Orthorhombic PtGe2SeTe2 from first principles

PtGe2SeTe2 was modelled from SnGe2SeTe2 (Cm; itself made from GeTe by substitution) by replacing Sn by Pt.

r2SCAN: meta-GGA DFT (VASP), gave the structure
PBEsol: plane-wave DFT (GPAW), relaxed for itself
PET-OMat-S: machine-learned potential, relaxed for itself

Computing times, on virtual CPUs of a shared Intel Xeon server
Method | k-points | One run
r2SCAN (VASP) | 9×9×9 | not given
r2SCAN (GPAW) | 9×9×9 | 7.9 min on 8 CPUs
PBEsol (GPAW) | 9×9×9 | 5.1 min on 6 CPUs
PET-OMat-S | n/a | under 1 s on 1 CPU
One run is the wall time to compute the 6-atom cell from scratch, at fixed geometry with those k-points, plus any analysis of its bands, orbitals and charges, which differs between methods.

The density of states is a broadened average over interpolated bands, and can be 20% or more from the value at the Fermi level itself.

The crystal is orthorhombic (Imm2). Its primitive cell in extended XYZ format, in Å:
6
Lattice="4.4699 0 0 0 0.9306 4.0699 -2.235 -8.431 -0.2135" pbc="T T T"
Ge 0 0.665 4.038
Ge 0 -5.197 1.095
Se 0 -2.548 1.334
Pt 2.235 -2.347 2.213
Te 2.235 -4.685 3.433
Te 2.235 0.29 2.295

At 0 K, PET-OMat-S finds no imaginary vibration in a supercell of 24 atoms.

Formation energy (eV/atom): r2SCAN gives −0.010, PBEsol gives −0.041, PET-OMat-S gives −0.063
Volume per atom (Å³): r2SCAN gives 25.41, PBEsol gives 24.01, PET-OMat-S gives 26.12
Bulk modulus (GPa): PET-OMat-S gives 40
Density of states at E_F (states/eV per atom): r2SCAN gives 0.23, PBEsol gives 0.37

It has no band gap in r2SCAN.